Computed properties of Sn3PtTe8 (P-3m1)

Sn3PtTe8 was modelled from Sn3PtSe8 (P-3m1; itself made from SnSe2 by substitution) by replacing Se by Te.

Method
We optimised the atoms and lattice with plane-wave rVV10 in our DFT code, keeping the symmetry. We then ran SCAN (VASP) on the result.

Computing times, on virtual CPUs of a shared Intel Xeon (Granite Rapids) server
Method | k-points | One run
rVV10 (our DFT code) | 9×9×1 | 98 s on 1 CPU
SCAN (VASP) | 9×9×1 | not given
HSEsol (VASP) | 5×5×1 | not given
One run is the wall time to compute the 12-atom cell from scratch, at fixed geometry with those k-points, plus any analysis of its bands, orbitals and charges, which differs between methods.

The density of states is a broadened average over interpolated bands, and can be 20% or more from the value at the Fermi level itself. rVV10: This metal's phonons change too much with the k-mesh or smearing to give. The geometry comes from the rVV10 functional, which tends to make lattice constants too large, by up to about 3%.

Structure
The crystal is trigonal (P-3m1). Its primitive cell in fractional coordinates:
a, b, c = 4.276, 4.276, 23.45 Å; α, β, γ = 90°, 90°, 120°
Te 0.3333 0.6667 0.9217
Te 0.6667 0.3333 0.818
Te 0.3333 0.6667 0.182
Te 0.6667 0.3333 0.0783
Te 0.3333 0.6667 0.4442
Te 0.6667 0.3333 0.3376
Te 0.3333 0.6667 0.6624
Te 0.6667 0.3333 0.5558
Sn 0 0 0.7405
Sn 0 0 0
Sn 0 0 0.2595
Pt 0 0 0.5

Properties
Formation energy (eV/atom): rVV10 gives −0.167
Volume per atom (Å³): rVV10 gives 30.94
Bulk modulus (GPa): rVV10 gives 47
Density of states within 0.4 eV of E_F (states/eV per atom): rVV10 gives 0.59, SCAN gives 0.53

It has no band gap in rVV10, and the states at the Fermi level are mainly Te p. Local-orbital LDA in the program SIESTA disagrees on the volume per atom, giving 28.43 Å³.

Stability
At 0 K, rVV10 finds no imaginary vibration at the zone centre.